Relaxed structures: Pd3In

Films of Pd3In with (0001) faces were cut to different thicknesses. Each has the bulk's composition, and bare surfaces. The in-plane lattice was held at the bulk's, and all atoms relaxed.

Pd3In (P63/mmc), relaxed in r2SCAN+rVV10:
{"group": "P6_3/mmc", "cell": {"a": 5.661, "c": 4.549}, "sites": [["In", "2c", "1/3", "2/3", 0.25], ["Pd", "6h", 0.1656, 0.3311, 0.75]]}

The (0001) surface of Pd3In (P63/mmc), 6.8 Å film, relaxed in r2SCAN:
12
Lattice="5.6905 0 0 -2.8453 4.9281 0 0 0 17.5378" pbc="T T F"
Pd 0 1.644 6.51
In 2.845 1.643 6.511
Pd -1.421 4.106 6.51
Pd 1.421 4.106 6.51
Pd 1.402 0.809 8.769
Pd 4.289 0.809 8.769
In 0 3.285 8.769
Pd 2.845 3.309 8.769
Pd 0 1.644 11.027
In 2.845 1.643 11.027
Pd -1.421 4.106 11.027
Pd 1.421 4.106 11.027

The (0001) surface of Pd3In (P63/mmc), 6.8 Å film, relaxed in PBEsol:
12
Lattice="5.6466 0 0 -2.8233 4.8901 0 0 0 17.5378" pbc="T T F"
Pd 0 1.629 6.527
In 2.823 1.63 6.503
Pd -1.413 4.076 6.527
Pd 1.413 4.076 6.527
Pd 1.39 0.803 8.769
Pd 4.257 0.803 8.769
In 0 3.26 8.769
Pd 2.823 3.285 8.769
Pd 0 1.629 11.011
In 2.823 1.63 11.035
Pd -1.413 4.076 11.011
Pd 1.413 4.076 11.011

The (0001) surface of Pd3In (P63/mmc), 6.8 Å film, relaxed in r2SCAN+rVV10:
12
Lattice="5.6607 0 0 -2.8304 4.9023 0 0 0 17.5378" pbc="T T F"
Pd 0 1.636 6.515
In 2.83 1.634 6.505
Pd -1.414 4.085 6.515
Pd 1.414 4.085 6.515
Pd 1.396 0.806 8.769
Pd 4.265 0.806 8.769
In 0 3.268 8.769
Pd 2.83 3.29 8.769
Pd 0 1.636 11.023
In 2.83 1.634 11.033
Pd -1.414 4.085 11.023
Pd 1.414 4.085 11.023

The (0001) surface of Pd3In (P63/mmc), 11.3 Å film, relaxed in r2SCAN:
20
Lattice="5.6905 0 0 -2.8453 4.9281 0 0 0 22.0756" pbc="T T F"
Pd 0 1.643 6.505
In 2.845 1.643 6.491
Pd -1.423 4.107 6.505
Pd 1.423 4.107 6.505
In 0 3.285 8.749
Pd 1.409 0.813 8.761
Pd 4.282 0.813 8.761
Pd 2.845 3.301 8.761
Pd 0 1.636 11.038
In 2.845 1.643 11.038
Pd -1.428 4.11 11.038
Pd 1.428 4.11 11.038
Pd 1.409 0.813 13.315
Pd 4.282 0.813 13.315
In 0 3.285 13.326
Pd 2.845 3.301 13.315
Pd 0 1.643 15.571
In 2.845 1.643 15.585
Pd -1.423 4.107 15.571
Pd 1.423 4.107 15.571

The (0001) surface of Pd3In (P63/mmc), 11.3 Å film, relaxed in PBEsol:
20
Lattice="5.6466 0 0 -2.8233 4.8901 0 0 0 22.0756" pbc="T T F"
Pd 0 1.628 6.533
In 2.823 1.63 6.492
Pd -1.413 4.076 6.533
Pd 1.413 4.076 6.533
Pd 1.396 0.806 8.772
Pd 4.251 0.806 8.772
In 0 3.26 8.769
Pd 2.823 3.278 8.772
Pd 0 1.617 11.038
In 2.823 1.63 11.038
Pd -1.423 4.082 11.038
Pd 1.423 4.082 11.038
Pd 1.396 0.806 13.304
Pd 4.251 0.806 13.304
In 0 3.26 13.307
Pd 2.823 3.278 13.304
Pd 0 1.628 15.543
Pd -1.413 4.076 15.543
Pd 1.413 4.076 15.543
In 2.823 1.63 15.584

The (0001) surface of Pd3In (P63/mmc), 11.3 Å film, relaxed in r2SCAN+rVV10:
20
Lattice="5.6607 0 0 -2.8304 4.9023 0 0 0 22.0756" pbc="T T F"
Pd 0 1.634 6.517
In 2.83 1.634 6.491
Pd -1.415 4.085 6.517
Pd 1.415 4.085 6.517
Pd 1.402 0.81 8.768
Pd 4.259 0.81 8.768
In 0 3.268 8.758
Pd 2.83 3.283 8.768
Pd 0 1.627 11.038
In 2.83 1.634 11.038
Pd -1.421 4.089 11.038
Pd 1.421 4.089 11.038
Pd 1.402 0.81 13.308
Pd 4.259 0.81 13.308
In 0 3.268 13.318
Pd 2.83 3.283 13.308
Pd 0 1.634 15.559
In 2.83 1.634 15.584
Pd -1.415 4.085 15.559
Pd 1.415 4.085 15.559

The (0001) surface of Pd3In (P63/mmc), 15.9 Å film, relaxed in r2SCAN:
28
Lattice="5.6905 0 0 -2.8453 4.9281 0 0 0 26.6134" pbc="T T F"
Pd 0 1.644 6.49
In 2.845 1.643 6.463
Pd -1.421 4.106 6.49
Pd 1.421 4.106 6.49
Pd 1.41 0.814 8.743
Pd 4.281 0.814 8.743
In 0 3.285 8.737
Pd 2.845 3.3 8.743
Pd 0 1.635 11.029
In 2.845 1.643 11.016
Pd -1.429 4.111 11.029
Pd 1.429 4.111 11.029
Pd 1.415 0.817 13.307
Pd 4.275 0.817 13.307
In 0 3.285 13.307
Pd 2.845 3.294 13.307
Pd 0 1.635 15.584
In 2.845 1.643 15.597
Pd -1.429 4.111 15.584
Pd 1.429 4.111 15.584
Pd 1.41 0.814 17.87
Pd 4.281 0.814 17.87
In 0 3.285 17.876
Pd 2.845 3.3 17.87
Pd 0 1.644 20.123
Pd -1.421 4.106 20.123
Pd 1.421 4.106 20.123
In 2.845 1.643 20.151

The (0001) surface of Pd3In (P63/mmc), 15.9 Å film, relaxed in PBEsol:
28
Lattice="5.6466 0 0 -2.8233 4.8901 0 0 0 26.6134" pbc="T T F"
Pd 0 1.631 6.532
In 2.823 1.63 6.484
Pd -1.411 4.075 6.532
Pd 1.411 4.075 6.532
Pd 1.396 0.806 8.768
Pd 4.251 0.806 8.768
In 0 3.26 8.771
Pd 2.823 3.279 8.768
Pd 0 1.615 11.042
In 2.823 1.63 11.028
Pd -1.425 4.083 11.042
Pd 1.425 4.083 11.042
Pd 1.401 0.809 13.307
Pd 4.246 0.809 13.307
In 0 3.26 13.307
Pd 2.823 3.272 13.307
Pd 0 1.615 15.571
In 2.823 1.63 15.585
Pd -1.425 4.083 15.571
Pd 1.425 4.083 15.571
Pd 1.396 0.806 17.846
Pd 4.251 0.806 17.846
In 0 3.26 17.842
Pd 2.823 3.279 17.846
Pd 0 1.631 20.082
In 2.823 1.63 20.129
Pd -1.411 4.075 20.082
Pd 1.411 4.075 20.082

The (0001) surface of Pd3In (P63/mmc), 15.9 Å film, relaxed in r2SCAN+rVV10:
28
Lattice="5.6607 0 0 -2.8304 4.9023 0 0 0 26.6134" pbc="T T F"
Pd 0 1.636 6.51
In 2.83 1.634 6.475
Pd -1.413 4.084 6.51
Pd 1.413 4.084 6.51
Pd 1.403 0.81 8.758
Pd 4.258 0.81 8.758
In 0 3.268 8.755
Pd 2.83 3.283 8.758
Pd 0 1.625 11.037
In 2.83 1.634 11.024
Pd -1.423 4.09 11.037
Pd 1.423 4.09 11.037
Pd 1.408 0.813 13.307
Pd 4.253 0.813 13.307
In 0 3.268 13.307
Pd 2.83 3.277 13.307
Pd 0 1.625 15.576
In 2.83 1.634 15.589
Pd -1.423 4.09 15.576
Pd 1.423 4.09 15.576
Pd 1.403 0.81 17.855
Pd 4.258 0.81 17.855
In 0 3.268 17.858
Pd 2.83 3.283 17.855
Pd 0 1.636 20.103
In 2.83 1.634 20.138
Pd -1.413 4.084 20.103
Pd 1.413 4.084 20.103

The (0001) surface of Pd3In (P63/mmc), 20.4 Å film, relaxed in r2SCAN:
36
Lattice="5.6905 0 0 -2.8453 4.9281 0 0 0 31.1512" pbc="T T F"
In 2.845 1.643 6.437
Pd 0 1.645 6.472
Pd -1.42 4.105 6.472
Pd 1.42 4.105 6.472
Pd 1.41 0.814 8.724
Pd 4.28 0.814 8.724
In 0 3.285 8.721
Pd 2.845 3.299 8.724
Pd 0 1.634 11.012
In 2.845 1.643 10.997
Pd -1.43 4.111 11.012
Pd 1.43 4.111 11.012
Pd 1.415 0.817 13.29
Pd 4.275 0.817 13.29
In 0 3.285 13.294
Pd 2.845 3.294 13.29
Pd 0 1.631 15.576
In 2.845 1.643 15.576
Pd -1.433 4.113 15.576
Pd 1.433 4.113 15.576
Pd 1.415 0.817 17.862
Pd 4.275 0.817 17.862
In 0 3.285 17.858
Pd 2.845 3.294 17.862
Pd 0 1.634 20.139
Pd -1.43 4.111 20.139
Pd 1.43 4.111 20.139
In 2.845 1.643 20.154
Pd 1.41 0.814 22.427
Pd 4.28 0.814 22.427
In 0 3.285 22.43
Pd 2.845 3.299 22.427
Pd 0 1.645 24.679
In 2.845 1.643 24.714
Pd -1.42 4.105 24.679
Pd 1.42 4.105 24.679

The (0001) surface of Pd3In (P63/mmc), 20.4 Å film, relaxed in PBEsol:
36
Lattice="5.6466 0 0 -2.8233 4.8901 0 0 0 31.1512" pbc="T T F"
Pd 0 1.631 6.529
In 2.823 1.63 6.475
Pd -1.411 4.074 6.529
Pd 1.411 4.074 6.529
Pd 1.396 0.806 8.764
Pd 4.251 0.806 8.764
In 0 3.26 8.769
Pd 2.823 3.278 8.764
Pd 0 1.615 11.04
In 2.823 1.63 11.025
Pd -1.425 4.083 11.04
Pd 1.425 4.083 11.04
Pd 1.4 0.808 13.304
Pd 4.246 0.808 13.304
In 0 3.26 13.307
Pd 2.823 3.273 13.304
Pd 0 1.612 15.576
In 2.823 1.63 15.576
Pd -1.427 4.084 15.576
Pd 1.427 4.084 15.576
Pd 1.4 0.808 17.847
Pd 4.246 0.808 17.847
In 0 3.26 17.844
Pd 2.823 3.273 17.847
Pd 0 1.615 20.112
In 2.823 1.63 20.127
Pd -1.425 4.083 20.112
Pd 1.425 4.083 20.112
Pd 1.396 0.806 22.387
Pd 4.251 0.806 22.387
In 0 3.26 22.382
Pd 2.823 3.278 22.387
Pd 0 1.631 24.622
Pd -1.411 4.074 24.622
Pd 1.411 4.074 24.622
In 2.823 1.63 24.677

The (0001) surface of Pd3In (P63/mmc), 20.4 Å film, relaxed in r2SCAN+rVV10:
36
Lattice="5.6607 0 0 -2.8304 4.9023 0 0 0 31.1512" pbc="T T F"
Pd 0 1.637 6.503
In 2.83 1.634 6.459
Pd -1.413 4.084 6.503
Pd 1.413 4.084 6.503
Pd 1.403 0.81 8.749
Pd 4.258 0.81 8.749
In 0 3.268 8.748
Pd 2.83 3.282 8.749
Pd 0 1.625 11.029
In 2.83 1.634 11.014
Pd -1.423 4.09 11.029
Pd 1.423 4.09 11.029
Pd 1.407 0.812 13.299
Pd 4.253 0.812 13.299
In 0 3.268 13.302
Pd 2.83 3.277 13.299
Pd 0 1.622 15.576
In 2.83 1.634 15.576
Pd -1.426 4.091 15.576
Pd 1.426 4.091 15.576
In 0 3.268 17.849
Pd 1.407 0.812 17.853
Pd 4.253 0.812 17.853
Pd 2.83 3.277 17.853
Pd 0 1.625 20.122
In 2.83 1.634 20.137
Pd -1.423 4.09 20.122
Pd 1.423 4.09 20.122
Pd 1.403 0.81 22.402
Pd 4.258 0.81 22.402
In 0 3.268 22.403
Pd 2.83 3.282 22.402
Pd 0 1.637 24.649
Pd -1.413 4.084 24.649
Pd 1.413 4.084 24.649
In 2.83 1.634 24.692
